Relaxed structures: HgSe

Shear strain was applied to HgSe between [001] and [110]. The strain is the decrease of the right angle between them, in hundredths of a radian. Only the atoms relaxed in the strained cells.

HgSe (F-43m), relaxed in mBEEF (VASP):
{"group": "F-43m", "cell": {"a": 6.186}, "sites": [["Hg", "4a", 0, 0, 0], ["Se", "4c", 0.25, 0.25, 0.25]]}

HgSe (F-43m), relaxed in WC (SIESTA):
{"group": "F-43m", "cell": {"a": 6.199}, "sites": [["Hg", "4a", 0, 0, 0], ["Se", "4c", 0.25, 0.25, 0.25]]}

HgSe (F-43m), +1.5% shear strain between [001] and [110], relaxed in r2SCAN (VASP):
{"group": "Cm", "cell": {"a": 7.531, "b": 4.379, "c": 4.379, "beta": 124.69}, "sites": [["Hg", "2a", 0.5, 0.5, 0.0026], ["Se", "2a", 0.25, 0, 0.7474]]}

HgSe (F-43m), +1.5% shear strain between [001] and [110], relaxed in PBEsol (Quantum ESPRESSO):
{"group": "Cm", "cell": {"a": 7.449, "b": 4.331, "c": 4.332, "beta": 124.69}, "sites": [["Hg", "2a", 0, 0, 0.9974], ["Se", "2a", 0.25, 0.5, 0.2526]]}

HgSe (F-43m), +1.5% shear strain between [001] and [110], relaxed in mBEEF (VASP):
{"group": "Cm", "cell": {"a": 7.523, "b": 4.374, "c": 4.374, "beta": 124.69}, "sites": [["Hg", "2a", 0.5, 0.5, 0.9976], ["Se", "2a", 0.25, 0.5, 0.2525]]}

HgSe (F-43m), +1.5% shear strain between [001] and [110], relaxed in WC (SIESTA):
{"group": "Cm", "cell": {"a": 7.539, "b": 4.383, "c": 4.384, "beta": 124.69}, "sites": [["Hg", "2a", 0, 0, 0.9976], ["Se", "2a", 0.25, 0.5, 0.2524]]}

HgSe (F-43m), +3% shear strain between [001] and [110], relaxed in r2SCAN (VASP):
{"group": "Cm", "cell": {"a": 7.478, "b": 4.379, "c": 4.38, "beta": 124.11}, "sites": [["Hg", "2a", 0.5, 0.5, 0.0052], ["Se", "2a", 0.25, 0, 0.7448]]}

HgSe (F-43m), +3% shear strain between [001] and [110], relaxed in PBEsol (Quantum ESPRESSO):
{"group": "Cm", "cell": {"a": 7.396, "b": 4.331, "c": 4.332, "beta": 124.11}, "sites": [["Hg", "2a", 0, 0, 0.9949], ["Se", "2a", 0.25, 0.5, 0.2551]]}

HgSe (F-43m), +3% shear strain between [001] and [110], relaxed in mBEEF (VASP):
{"group": "Cm", "cell": {"a": 7.469, "b": 4.374, "c": 4.375, "beta": 124.11}, "sites": [["Hg", "2a", 0.5, 0.5, 0.9951], ["Se", "2a", 0.25, 0.5, 0.2549]]}

HgSe (F-43m), +3% shear strain between [001] and [110], relaxed in WC (SIESTA):
{"group": "Cm", "cell": {"a": 7.485, "b": 4.383, "c": 4.384, "beta": 124.11}, "sites": [["Hg", "2a", 0.0001, 0, 0.9952], ["Se", "2a", 0.2499, 0.5, 0.2548]]}

HgSe (F-43m), +4.5% shear strain between [001] and [110], relaxed in r2SCAN (VASP):
{"group": "Cm", "cell": {"a": 7.424, "b": 4.379, "c": 4.38, "beta": 123.54}, "sites": [["Hg", "2a", 0.4999, 0.5, 0.0077], ["Se", "2a", 0.2501, 0, 0.7423]]}

HgSe (F-43m), +4.5% shear strain between [001] and [110], relaxed in PBEsol (Quantum ESPRESSO):
{"group": "Cm", "cell": {"a": 7.343, "b": 4.331, "c": 4.333, "beta": 123.54}, "sites": [["Hg", "2a", 0.0001, 0, 0.9924], ["Se", "2a", 0.2499, 0.5, 0.2576]]}

HgSe (F-43m), +4.5% shear strain between [001] and [110], relaxed in mBEEF (VASP):
{"group": "Cm", "cell": {"a": 7.416, "b": 4.374, "c": 4.375, "beta": 123.54}, "sites": [["Hg", "2a", 0, 0, 0.9927], ["Se", "2a", 0.25, 0.5, 0.2573]]}
